Hexagonal NaAlSbH from first principles

NaAlSbH was built from NaAlAsH (P63mc) by replacing As by Sb.

How was it computed?
The geometry is from HSE06 (our DFT code, 420 eV cutoff) under symmetry constraints. Single-point runs followed with G0W0@HSE06 (VASP). Values from r2SCAN (our DFT code) follow a separate relaxation.

Computing times, on virtual CPUs of a shared AMD EPYC server
Method | k-points | One run
HSE06 (our DFT code) | 8×8×3 | 36 s on 4 CPUs
r2SCAN (our DFT code) | 8×8×3 | 28 s on 1 CPU
r2SCAN+D3(BJ) (GPAW) | 8×8×3 | not given
DD-PBE0 (VASP) | 4×4×2 | not given
G0W0@HSE06 (VASP) | 4×4×1 | not given
evGW0@r2SCAN (VASP) | 4×4×1 | not given
One run is the wall time to compute the 8-atom cell from scratch, at fixed geometry with those k-points, plus any analysis of its bands, orbitals and charges, which differs between methods. One run of DD-PBE0 (VASP) leaves out the run for its permittivity.

The G0W0@HSE06 gap is rough, as its basis and k-mesh aren't fully converged. Spin-orbit coupling is left out of the properties listed below, though the crystal holds Sb.

Where are the atoms?
data_NaAlSbH
_symmetry_space_group_name_H-M 'P63mc'
_symmetry_Int_Tables_number 186
_cell_length_a 4.299
_cell_length_b 4.299
_cell_length_c 11.201
_cell_angle_alpha 90
_cell_angle_beta 90
_cell_angle_gamma 120
loop_
_atom_site_label
_atom_site_fract_x
_atom_site_fract_y
_atom_site_fract_z
H1 0 0 0.0755
Na1 0.3333 0.6667 0.0071
Al1 0 0 0.2229
Sb1 0.3333 0.6667 0.3084

Na has 3 H at 2.60 Å; Al has 1 H at 1.65 and 3 Sb at 2.66 Å.

What does the calculation predict?
Band gap (eV): HSE06 gives 2.19, G0W0@HSE06 gives 2.75, r2SCAN gives 1.98
Formation energy (eV/atom): HSE06 gives −0.349, r2SCAN gives −0.377
Volume per atom (Å³): HSE06 gives 22.41, r2SCAN gives 22.32
Harmonic-mean electron mass (m_e): r2SCAN gives 0.285
Harmonic-mean hole mass (m_e): r2SCAN gives 0.28

In HSE06 the gap is indirect. The self-consistent evGW0@r2SCAN in the program VASP gives a band gap of 2.76 eV.

What is known of its stability?
At 0 K, HSE06 finds no imaginary vibration at the zone centre.